Relaxed structures: Pt2GeSi

In Pt2GeSi, one Si atom in 8 was replaced by Zn or Ga. All runs used one cell of 32 atoms, in which the atoms and the lattice relaxed.

Zn substituting for Si in Pt2GeSi (Pmc21), 1 in 8, relaxed in PBE:
32
Lattice="0 6.1416 5.7429 0 -6.1183 5.7183 7.3521 0.0117 5.7306" pbc="T T T"
Pt 0 0.423 2.868
Si 0 -2.043 3.93
Zn 0 4.048 3.952
Ge 1.844 1.04 4.678
Pt 1.82 -2.757 5.731
Pt 0 -0.381 5.671
Pt 3.658 -0.396 5.692
Pt 1.889 3.368 5.794
Pt 0 5.82 5.798
Si 0 -4.054 6.813
Si 3.664 -4.088 6.768
Si 3.688 2.042 6.78
Si 0 2.129 6.754
Ge 5.506 -0.968 7.549
Ge 1.781 -1.023 7.58
Ge 1.847 5.162 7.561
Pt 3.721 -5.739 8.541
Pt 1.958 -3.406 8.543
Pt 0 0.506 8.496
Pt 5.511 -3.315 8.64
Pt 3.631 0.391 8.554
Pt 5.394 2.724 8.555
Pt 1.841 2.815 8.653
Si 3.651 -2.032 9.657
Si 3.701 4.098 9.67
Ge 5.537 -5.137 10.389
Ge 1.815 0.993 10.401
Ge 5.508 1.052 10.409
Pt 3.694 -0.384 11.423
Pt 5.532 -2.746 11.461
Pt 5.463 3.38 11.525
Ge 5.571 -1.011 13.311

Ga substituting for Si in Pt2GeSi (Pmc21), 1 in 8, relaxed in PBE:
32
Lattice="0 6.1137 5.7387 0 -6.0995 5.7237 7.4014 0.0071 5.7312" pbc="T T T"
Pt 0 0.428 2.851
Si 0 -2.043 3.926
Ga 0 4.024 3.939
Ge 1.856 1.01 4.68
Pt 1.835 -2.756 5.745
Pt 0 -0.394 5.676
Pt 3.688 -0.407 5.691
Pt 1.893 3.348 5.792
Pt 0 5.764 5.767
Si 3.688 -4.064 6.775
Si 0 -4.048 6.794
Si 3.714 2.042 6.783
Si 0 2.1 6.767
Ge 1.821 -0.993 7.558
Ge 5.545 -0.965 7.554
Ge 1.857 5.141 7.562
Pt 3.731 -5.705 8.548
Pt 0 0.479 8.518
Pt 1.946 -3.377 8.573
Pt 5.558 -3.317 8.643
Pt 3.671 0.402 8.556
Pt 5.456 2.73 8.581
Pt 1.843 2.79 8.651
Si 3.695 -2.038 9.653
Si 3.706 4.068 9.661
Ge 5.563 -5.126 10.4
Ge 1.838 0.98 10.408
Ge 5.545 1.017 10.411
Pt 3.713 -0.4 11.422
Pt 5.566 -2.749 11.477
Pt 5.509 3.355 11.523
Ge 5.581 -0.986 13.289
